Relaxed structures: Y3Fe2Zn

In Y3Fe2Zn, every Zn atom was replaced by Mg, Cd, In or Hg. Each began in the structure of Y3Fe2Zn, and the atoms and the lattice relaxed within its symmetry.

Y3Fe2Zn (P4/mmm), spin-polarized, relaxed in PBEsol:
{"group": "P4/mmm", "cell": {"a": 3.393, "c": 10.265}, "sites": [["Fe", "2h", 0.5, 0.5, 0.1578], ["Y", "1a", 0, 0, 0], ["Y", "2g", 0, 0, 0.3166], ["Zn", "1d", 0.5, 0.5, 0.5]]}

Y3Fe2Mg (P4/mmm), spin-polarized, relaxed in r2SCAN (doubtful):
{"group": "P4/mmm", "cell": {"a": 3.59, "c": 11.017}, "sites": [["Fe", "2h", 0.5, 0.5, 0.1314], ["Mg", "1d", 0.5, 0.5, 0.5], ["Y", "1a", 0, 0, 0], ["Y", "2g", 0, 0, 0.2939]]}

Y3Fe2Mg (P4/mmm), spin-polarized, relaxed in HSE06 (doubtful):
{"group": "P4/mmm", "cell": {"a": 3.664, "c": 10.983}, "sites": [["Fe", "2h", 0.5, 0.5, 0.1555], ["Mg", "1d", 0.5, 0.5, 0.5], ["Y", "1a", 0, 0, 0], ["Y", "2g", 0, 0, 0.3098]]}

Y3Fe2Cd (P4/mmm), spin-polarized, relaxed in r2SCAN (doubtful):
{"group": "P4/mmm", "cell": {"a": 3.624, "c": 10.459}, "sites": [["Cd", "1d", 0.5, 0.5, 0.5], ["Fe", "2h", 0.5, 0.5, 0.134], ["Y", "1a", 0, 0, 0], ["Y", "2g", 0, 0, 0.3092]]}

Y3Fe2Cd (P4/mmm), spin-polarized, relaxed in HSE06 (doubtful):
{"group": "P4/mmm", "cell": {"a": 3.649, "c": 10.848}, "sites": [["Cd", "1d", 0.5, 0.5, 0.5], ["Fe", "2h", 0.5, 0.5, 0.1565], ["Y", "1a", 0, 0, 0], ["Y", "2g", 0, 0, 0.3155]]}

Y3Fe2In (P4/mmm), spin-polarized, unstable to distortion according to a learned potential, relaxed in PBEsol:
{"group": "P4/mmm", "cell": {"a": 3.406, "c": 10.898}, "sites": [["Fe", "2h", 0.5, 0.5, 0.1465], ["In", "1d", 0.5, 0.5, 0.5], ["Y", "1a", 0, 0, 0], ["Y", "2g", 0, 0, 0.2995]]}

Y3Fe2In (P4/mmm), spin-polarized, unstable to distortion according to a learned potential, relaxed in r2SCAN (doubtful):
{"group": "P4/mmm", "cell": {"a": 3.62, "c": 10.59}, "sites": [["Fe", "2h", 0.5, 0.5, 0.1323], ["In", "1d", 0.5, 0.5, 0.5], ["Y", "1a", 0, 0, 0], ["Y", "2g", 0, 0, 0.3062]]}

Y3Fe2In (P4/mmm), spin-polarized, unstable to distortion according to a learned potential, relaxed in HSE06 (doubtful):
{"group": "P4/mmm", "cell": {"a": 3.68, "c": 10.692}, "sites": [["Fe", "2h", 0.5, 0.5, 0.1556], ["In", "1d", 0.5, 0.5, 0.5], ["Y", "1a", 0, 0, 0], ["Y", "2g", 0, 0, 0.3168]]}

Y3Fe2Hg (P4/mmm), spin-polarized, not the ground state, relaxed in r2SCAN (doubtful):
{"group": "P4/mmm", "cell": {"a": 3.636, "c": 10.293}, "sites": [["Fe", "2h", 0.5, 0.5, 0.1338], ["Hg", "1d", 0.5, 0.5, 0.5], ["Y", "1a", 0, 0, 0], ["Y", "2g", 0, 0, 0.3146]]}

Y3Fe2Hg (P4/mmm), spin-polarized, not the ground state, relaxed in HISS (doubtful):
{"group": "P4/mmm", "cell": {"a": 3.655, "c": 10.803}, "sites": [["Fe", "2h", 0.5, 0.5, 0.1584], ["Hg", "1d", 0.5, 0.5, 0.5], ["Y", "1a", 0, 0, 0], ["Y", "2g", 0, 0, 0.3214]]}

Y3Fe2Hg (P4/mmm), spin-polarized, not the ground state, relaxed in HSE06 (doubtful):
{"group": "P4/mmm", "cell": {"a": 3.644, "c": 10.747}, "sites": [["Fe", "2h", 0.5, 0.5, 0.1564], ["Hg", "1d", 0.5, 0.5, 0.5], ["Y", "1a", 0, 0, 0], ["Y", "2g", 0, 0, 0.3193]]}

Y3Fe2Cd (P4/mmm), held on the lattice of Y3Fe2Zn, spin-polarized, relaxed in PBEsol:
{"group": "P4/mmm", "cell": {"a": 3.392, "c": 10.268}, "sites": [["Cd", "1d", 0.5, 0.5, 0.5], ["Fe", "2h", 0.5, 0.5, 0.1525], ["Y", "1a", 0, 0, 0], ["Y", "2g", 0, 0, 0.3039]]}

Y3Fe2Cd (P4/mmm), held on the lattice of Y3Fe2Zn, spin-polarized, relaxed in r2SCAN (doubtful):
{"group": "P4/mmm", "cell": {"a": 3.599, "c": 10.077}, "sites": [["Cd", "1d", 0.5, 0.5, 0.5], ["Fe", "2h", 0.5, 0.5, 0.1358], ["Y", "1a", 0, 0, 0], ["Y", "2g", 0, 0, 0.312]]}

Y3Fe2Cd (P4/mmm), held on the lattice of Y3Fe2Zn, spin-polarized, relaxed in HSE06 (doubtful):
{"group": "P4/mmm", "cell": {"a": 3.617, "c": 10.559}, "sites": [["Cd", "1d", 0.5, 0.5, 0.5], ["Fe", "2h", 0.5, 0.5, 0.1567], ["Y", "1a", 0, 0, 0], ["Y", "2g", 0, 0, 0.3166]]}
